Relaxed structures: InGa3Al2As6

One point defect at a time was put into InGa3Al2As6: As-on-Ga antisite (site 1 of 3); In-on-Ga antisite (site 1 of 3). The perfect cell has 48 atoms. Its lattice was held, and the atoms relaxed.

InGa3Al2As6 (Pm), relaxed in HSE06:
{"group": "Pm", "cell": {"a": 7.045, "b": 4.069, "c": 9.966, "beta": 90.01}, "sites": [["Al", "1a", 0.3365, 0, 0.6732], ["Al", "1b", 0.8307, 0.5, 0.6668], ["As", "1a", 0.3479, 0, 0.4275], ["As", "1a", 0.667, 0, 0.0844], ["As", "1a", 0.9985, 0, 0.7449], ["As", "1b", 0.1656, 0.5, 0.0703], ["As", "1b", 0.5021, 0.5, 0.7534], ["As", "1b", 0.8194, 0.5, 0.4202], ["Ga", "1a", 0.6668, 0, 0.3333], ["Ga", "1a", 0.9971, 0, 0.9933], ["Ga", "1b", 0.5024, 0.5, 0.0003], ["In", "1b", 0.1662, 0.5, 0.3326]]}

A neutral As-on-Ga antisite (site 1 of 3) in InGa3Al2As6 (Pm), 48-atom cell, relaxed in HSE06:
48
Lattice="-7.0446 -8.1388 0.0003 -7.0446 8.1388 0.0003 7.0451 0 -9.9662" pbc="T T T"
Ga -3.563 -2.044 -9.955
Ga -3.563 2.044 -9.955
As 1.127 -6.093 -9.26
As 1.26 -2.114 -9.261
As 1.26 2.114 -9.261
As 1.127 6.093 -9.26
As -2.335 -4.035 -9.126
As -2.526 0 -9.072
As 4.709 0 -9.123
As -2.335 4.035 -9.126
Ga -2.349 -4.064 -6.647
In -5.881 -2.035 -6.646
In 1.176 -2.038 -6.648
Ga -9.39 0 -6.642
Ga -2.392 0 -6.624
In -5.881 2.035 -6.646
In 1.176 2.038 -6.648
Ga -2.349 4.064 -6.647
As -1.281 -6.099 -5.777
As -1.273 -2.027 -5.79
As -1.273 2.027 -5.79
As -1.281 6.099 -5.777
As -4.593 -4.063 -5.702
As -4.62 0 -5.677
As 2.452 0 -5.71
As -4.593 4.063 -5.702
Al -4.665 -4.068 -3.256
Al -8.245 -2.05 -3.322
Al -1.178 -2.033 -3.334
Al -11.718 0 -3.26
Al -8.245 2.05 -3.322
Al -1.178 2.033 -3.334
Al -4.665 4.068 -3.256
Al -4.643 0 -3.242
As -7.034 0 -2.634
As -7.048 -4.07 -2.549
As -10.555 -2.032 -2.45
As -3.486 -2.04 -2.46
As -0.005 0 -2.545
As -10.555 2.032 -2.45
As -3.486 2.04 -2.46
As -7.048 4.07 -2.549
Ga -7.075 -4.069 -0.075
As -7.068 0 -0.053
Ga -0.021 0 -0.065
Ga -7.075 4.069 -0.075
Ga -3.438 -2.054 -0.005
Ga -3.438 2.054 -0.005

A neutral As-on-Ga antisite (site 1 of 3) in InGa3Al2As6 (Pm), 48-atom cell, relaxed in PBEsol:
48
Lattice="-7.0233 -8.1109 -0.0006 -7.0233 8.1109 -0.0006 7.0225 0 -9.9331" pbc="T T T"
Ga -3.55 -2.04 -9.922
Ga -3.55 2.04 -9.922
As 1.126 -6.072 -9.233
As 1.252 -2.109 -9.231
As 1.252 2.109 -9.231
As 1.126 6.072 -9.233
As -2.331 -4.025 -9.097
As 4.694 0 -9.092
As -2.331 4.025 -9.097
As -2.506 0 -9.048
Ga -2.342 -4.051 -6.632
In -5.864 -2.029 -6.628
In 1.171 -2.031 -6.626
Ga -9.36 0 -6.626
Ga -2.38 0 -6.607
In -5.864 2.029 -6.628
In 1.171 2.031 -6.626
Ga -2.342 4.051 -6.632
As -1.281 -6.078 -5.764
As -1.274 -2.022 -5.776
As -1.274 2.022 -5.776
As -1.281 6.078 -5.764
As -4.575 -4.049 -5.684
As -4.601 0 -5.662
As 2.45 0 -5.691
As -4.575 4.049 -5.684
Al -8.223 -2.045 -3.315
Al -1.176 -2.025 -3.324
Al -8.223 2.045 -3.315
Al -1.176 2.025 -3.324
Al -4.652 -4.054 -3.241
Al -11.684 0 -3.246
Al -4.629 0 -3.227
Al -4.652 4.054 -3.241
As -7.018 0 -2.632
As -7.028 -4.057 -2.539
As -0.007 0 -2.534
As -7.028 4.057 -2.539
As -10.524 -2.026 -2.438
As -3.476 -2.033 -2.446
As -10.524 2.026 -2.438
As -3.476 2.033 -2.446
Ga -7.056 -4.056 -0.075
As -7.053 0 -0.053
Ga -0.021 0 -0.063
Ga -7.056 4.056 -0.075
Ga -3.428 -2.043 -0.001
Ga -3.428 2.043 -0.001

A neutral As-on-Ga antisite (site 1 of 3) in InGa3Al2As6 (Pm), 48-atom cell, relaxed in r2SCAN:
48
Lattice="-7.0374 -8.1212 -0.0053 -7.0374 8.1212 -0.0053 7.03 0 -9.9448" pbc="T T T"
Ga -3.566 -2.041 -9.942
Ga -3.566 2.041 -9.942
As 1.119 -6.081 -9.251
As 1.119 6.081 -9.251
As 1.254 -2.12 -9.246
As 1.254 2.12 -9.246
As -2.34 -4.027 -9.113
As -2.536 0 -9.056
As 4.696 0 -9.104
As -2.34 4.027 -9.113
Ga -2.352 -4.054 -6.641
In -5.88 -2.031 -6.644
In 1.17 -2.035 -6.635
Ga -9.386 0 -6.641
Ga -2.394 0 -6.615
In -5.88 2.031 -6.644
In 1.17 2.035 -6.635
Ga -2.352 4.054 -6.641
As -1.288 -6.085 -5.772
As -1.28 -2.023 -5.782
As -1.28 2.023 -5.782
As -1.288 6.085 -5.772
As -4.587 -4.053 -5.692
As -4.615 0 -5.67
As 2.45 0 -5.696
As -4.587 4.053 -5.692
Al -8.241 -2.046 -3.326
Al -1.181 -2.029 -3.328
Al -11.708 0 -3.26
Al -8.241 2.046 -3.326
Al -1.181 2.029 -3.328
Al -4.662 -4.059 -3.249
Al -4.641 0 -3.238
Al -4.662 4.059 -3.249
As -7.044 -4.061 -2.551
As -7.032 0 -2.647
As -7.044 4.061 -2.551
As -10.546 -2.028 -2.452
As -3.484 -2.035 -2.454
As -0.008 0 -2.541
As -10.546 2.028 -2.452
As -3.484 2.035 -2.454
Ga -7.068 -4.062 -0.082
As -7.062 0 -0.058
Ga -0.023 0 -0.067
Ga -7.068 4.062 -0.082
Ga -3.434 -2.05 -0.005
Ga -3.434 2.05 -0.005

A neutral In-on-Ga antisite (site 1 of 3) in InGa3Al2As6 (Pm), 48-atom cell, relaxed in HSE06:
48
Lattice="-7.0446 -8.1388 0.0003 -7.0446 8.1388 0.0003 7.0451 0 -9.9662" pbc="T T T"
Ga 3.577 -2.054 -9.957
Ga 3.577 2.054 -9.957
As 1.144 -6.111 -9.264
As 1.144 6.111 -9.264
As 1.238 -2.139 -9.221
As 1.238 2.139 -9.221
As -2.332 -4.045 -9.13
As -2.467 0 -9.085
As 4.7 0 -9.125
As -2.332 4.045 -9.13
Ga -2.349 -4.056 -6.655
In -5.88 -2.034 -6.65
In -5.88 2.034 -6.65
Ga -2.349 4.056 -6.655
In 1.183 -2.055 -6.62
Ga -2.365 0 -6.627
Ga 4.697 0 -6.648
In 1.183 2.055 -6.62
As -1.284 -6.091 -5.798
As -1.27 -2.03 -5.778
As -1.27 2.03 -5.778
As -1.284 6.091 -5.798
As -4.584 -4.05 -5.689
As -4.6 0 -5.703
As 2.453 0 -5.708
As -4.584 4.05 -5.689
Al -8.247 -2.05 -3.348
Al -1.191 -2.035 -3.321
Al -11.72 0 -3.26
Al -4.663 0 -3.268
Al -8.247 2.05 -3.348
Al -1.191 2.035 -3.321
Al -4.669 -4.062 -3.246
Al -4.669 4.062 -3.246
As -7.057 0 -2.678
As -7.054 -4.068 -2.543
As -10.554 -2.034 -2.459
As -0.01 0 -2.545
As -10.554 2.034 -2.459
As -7.054 4.068 -2.543
As -3.503 -2.031 -2.449
As -3.503 2.031 -2.449
Ga -7.062 -4.086 -0.068
In -7.066 0 -0.065
Ga -0.026 0 -0.07
Ga -7.062 4.086 -0.068
Ga -10.586 -2.043 0
Ga -10.586 2.043 0

A neutral In-on-Ga antisite (site 1 of 3) in InGa3Al2As6 (Pm), 48-atom cell, relaxed in PBEsol:
48
Lattice="-7.0233 -8.1109 -0.0006 -7.0233 8.1109 -0.0006 7.0225 0 -9.9331" pbc="T T T"
Ga -3.533 -2.036 -9.931
Ga 3.568 -2.047 -9.92
Ga -3.533 2.036 -9.931
Ga 3.568 2.047 -9.92
As 1.137 -6.09 -9.236
As 1.235 -2.134 -9.193
As 1.235 2.134 -9.193
As 1.137 6.09 -9.236
As -2.326 -4.029 -9.102
As -2.464 0 -9.056
As 4.686 0 -9.093
As -2.326 4.029 -9.102
Ga -2.342 -4.041 -6.641
In -5.864 -2.027 -6.63
In 1.178 -2.049 -6.599
Ga -2.357 0 -6.612
Ga 4.684 0 -6.631
In -5.864 2.027 -6.63
In 1.178 2.049 -6.599
Ga -2.342 4.041 -6.641
As -1.286 -6.069 -5.785
As -1.271 -2.023 -5.765
As -1.271 2.023 -5.765
As -1.286 6.069 -5.785
As -4.564 -4.035 -5.67
As -4.582 0 -5.685
As 2.45 0 -5.69
As -4.564 4.035 -5.67
Al -8.225 -2.045 -3.339
Al -1.189 -2.028 -3.312
Al -4.646 0 -3.252
Al -8.225 2.045 -3.339
Al -1.189 2.028 -3.312
Al -4.655 -4.048 -3.231
Al -11.685 0 -3.248
Al -4.655 4.048 -3.231
As -7.037 0 -2.677
As -7.033 -4.054 -2.534
As -0.011 0 -2.535
As -7.033 4.054 -2.534
As -10.522 -2.026 -2.446
As -3.491 -2.024 -2.434
As -10.522 2.026 -2.446
As -3.491 2.024 -2.434
Ga -7.043 -4.071 -0.068
In -7.046 0 -0.069
Ga -0.027 0 -0.069
Ga -7.043 4.071 -0.068

A neutral In-on-Ga antisite (site 1 of 3) in InGa3Al2As6 (Pm), 48-atom cell, relaxed in r2SCAN:
48
Lattice="-7.0374 -8.1212 -0.0053 -7.0374 8.1212 -0.0053 7.03 0 -9.9448" pbc="T T T"
Ga 3.568 -2.051 -9.937
Ga 3.568 2.051 -9.937
As 1.134 -6.099 -9.255
As 1.134 6.099 -9.255
As 1.233 -2.139 -9.21
As 1.233 2.139 -9.21
As -2.337 -4.035 -9.117
As -2.478 0 -9.069
As 4.688 0 -9.105
As -2.337 4.035 -9.117
Ga -2.352 -4.046 -6.648
In 1.177 -2.051 -6.61
In -5.879 -2.03 -6.647
Ga -2.369 0 -6.619
Ga 4.687 0 -6.635
In -5.879 2.03 -6.647
In 1.177 2.051 -6.61
Ga -2.352 4.046 -6.648
As -1.292 -6.077 -5.791
As -1.277 -2.026 -5.771
As -1.277 2.026 -5.771
As -1.292 6.077 -5.791
As -4.579 -4.04 -5.68
As -4.596 0 -5.694
As 2.45 0 -5.695
As -4.579 4.04 -5.68
Al -8.242 -2.046 -3.349
Al -1.193 -2.031 -3.316
Al -11.709 0 -3.261
Al -4.659 0 -3.262
Al -8.242 2.046 -3.349
Al -1.193 2.031 -3.316
Al -4.666 -4.053 -3.241
Al -4.666 4.053 -3.241
As -7.052 0 -2.684
As -7.049 -4.059 -2.545
As -10.544 -2.029 -2.46
As -0.012 0 -2.542
As -10.544 2.029 -2.46
As -7.049 4.059 -2.545
As -3.5 -2.027 -2.444
As -3.5 2.027 -2.444
Ga -7.056 -4.078 -0.075
In -7.061 0 -0.07
Ga -0.028 0 -0.072
Ga -7.056 4.078 -0.075
Ga -10.576 -2.038 -0.007
Ga -10.576 2.038 -0.007
